Computed properties of MoAl4 (Immm)

This crystal was modelled from CrGa4 (Immm; itself made from CrB4 by substitution) by replacing Cr by Mo, then replacing Ga by Al.

Method
We optimised the atoms and lattice with plane-wave PBEsol in VASP, keeping the symmetry.

A machine-learned potential finds that this structure, once disturbed, distorts and gains at least 313 meV per atom. The density of states is a broadened average over interpolated bands, and can be 20% or more from the value at the Fermi level itself. The spins were started parallel, and another order may lie lower.

Structure
The crystal is orthorhombic (Immm). Its primitive cell in fractional coordinates:
a, b, c = 5.095, 5.095, 5.095 Å; α, β, γ = 130.47°, 113.88°, 86.91°
Mo 0 0 0
Al 0.5814 0.3344 0.247
Al 0.0874 0.3344 0.753
Al 0.9126 0.6656 0.247
Al 0.4186 0.6656 0.753

Properties
Property | PBEsol
Formation energy (eV/atom) | 0.152
Spin moment per atom (μB) | 0.08
Volume per atom (Å³) | 17.55
Density of states at E_F (states/eV per atom) | 0.51

It has no band gap in PBEsol, and the states at the Fermi level are mainly Mo d. The machine-learned potential MACE-MPA-0 has no result, as it relaxes the parent to another structure.

Stability
In PBEsol it is unstable against its elements.